Relaxed structures: SnSiO4

In SnSiO4, every Sn atom was replaced by Ge, Zr, Hf or Pb. Each began in the structure of SnSiO4, and the atoms and the lattice relaxed within its symmetry.

GeSiO4 (I-4), held on the lattice of SnSiO4, relaxed in PBEsol:
{"group": "I-4", "cell": {"a": 5.259, "c": 7.735}, "sites": [["Ge", "2a", 0, 0, 0], ["O", "8g", 0.0835, 0.2588, 0.8701], ["Si", "2d", 0, 0.5, 0.75]]}
